Cubic NbTi2Mo from first principles

NbTi2Mo was modelled from NbW2Mo (Fm-3m) by replacing W by Ti.

r2SCAN: meta-GGA DFT (our DFT code), gave the structure
PBEsol: plane-wave DFT (our DFT code), relaxed for itself

Computing times, on virtual CPUs of a shared AMD EPYC server
Method | k-points | One run
r2SCAN (our DFT code) | 10×10×10 | 21 s on 1 CPU
PBEsol (our DFT code) | 10×10×10 | 14 s on 1 CPU
r2SCAN-L (VASP) | 10×10×10 | not given
rSCAN (GPAW) | 10×10×10 | not given
HSE06 (our DFT code) | 8×8×8 | 25 s on 4 CPUs
HSE12s+SOC (our DFT code) | 8×8×8 | 60 s on 12 CPUs
RPA@r2SCAN (VASP) | n/a | not given
One run is the wall time to compute the 4-atom cell from scratch, at fixed geometry with those k-points, plus any analysis of its bands, orbitals and charges, which differs between methods. The RPA's time for a cell covers about twenty starts of its program, on the primitive cell and several k-meshes, which count as one run.

A machine-learned potential finds that this structure, once disturbed, distorts and gains at least 7 meV per atom. The plasma energy is the unscreened one, from the bands' slopes on the Fermi surface, which was sampled on a fine grid of its own, and not on the k-mesh. It is not the plasmon's energy, which is shifted by transitions between bands. Among metals that have been measured, Drude fits to optical data mostly come within 10% of such values for simple and noble metals. They are up to about 40% lower for transition metals and their compounds, and lower still for strongly correlated ones. The product ρλ of resistivity and mean free path follows from the Fermi surface alone, which was sampled on a fine grid of its own, and not on the k-mesh. It assumes one mean free path λ for all electrons, and gives neither ρ nor λ by itself. The smaller it is, the less resistivity a thin film's or wire's surfaces add. As a guide to real films it is rough: among metals that have been measured, fits to resistivity against thickness match it for some, and are larger for most, at times tenfold.

data_NbTi2Mo
_symmetry_space_group_name_H-M 'Fm-3m'
_symmetry_Int_Tables_number 225
_cell_length_a 6.409
_cell_length_b 6.409
_cell_length_c 6.409
_cell_angle_alpha 90
_cell_angle_beta 90
_cell_angle_gamma 90
loop_
_atom_site_label
_atom_site_fract_x
_atom_site_fract_y
_atom_site_fract_z
Nb1 0 0 0
Mo1 0 0 0.5
Ti1 0.25 0.25 0.25

Property | r2SCAN | PBEsol
Formation energy (eV/atom) | 0.052 | 0.020
Volume per atom (Å³) | 16.45 | 15.99
Drude plasma energy (mean over directions), in eV | 7.76 | 7.87
Resistivity times mean free path, ρλ (mean over directions), in 10⁻¹⁶ Ω m² | 3.85 | 3.89

It has no band gap in r2SCAN, and the states at the Fermi level are mainly Ti d and Nb d. It has none in HSE06 or HSE12s+SOC either.

At 0 K, PBEsol finds no imaginary vibration at the zone centre, though the machine-learned potential PET-MAD-S 1.6 finds almost no stiffness against one strain. In r2SCAN it is unstable against its elements. The RPA's numerical error is about 5 meV per atom in a crystal with a clear gap and 15 in one without, or at times three times that, so it doesn't resolve smaller differences. In RPA@r2SCAN (VASP), at the r2SCAN geometry, this crystal's formation energy from the elements is 0.078 eV/atom.